Relaxed structures from a DFT study of 2H-MoSe2 (P63/mmc) with Ta on 12.5% of the Mo sites (2.0×10²¹ cm⁻³); bulk layered crystal, periodic array of neutral dopants, at the undoped r2SCAN+rVV10 lattice

They can include metastable forms, forms that only their symmetry keeps from distorting, and reference structures, such as a clean host or a free molecule. Many lattices were held, and may come from another functional.

A doped cell (Mo7TaSe16, net moment 0.4 μB), relaxed in r2SCAN+rVV10 on the undoped crystal's lattice:
{"group": "P-6m2", "cell": {"a": 6.611, "c": 13.093}, "sites": [["Mo", "1a", 0, 0, 0], ["Mo", "3j", 0.5, 0, 0], ["Mo", "3k", 0.3335, 0.1667, 0.5], ["Se", "2g", 0, 0, 0.3736], ["Se", "2h", "1/3", "2/3", 0.1268], ["Se", "6n", 0.3334, 0.1667, 0.1268], ["Se", "6n", 0.5017, 0.0035, 0.3721], ["Ta", "1d", "1/3", "2/3", 0.5]]}
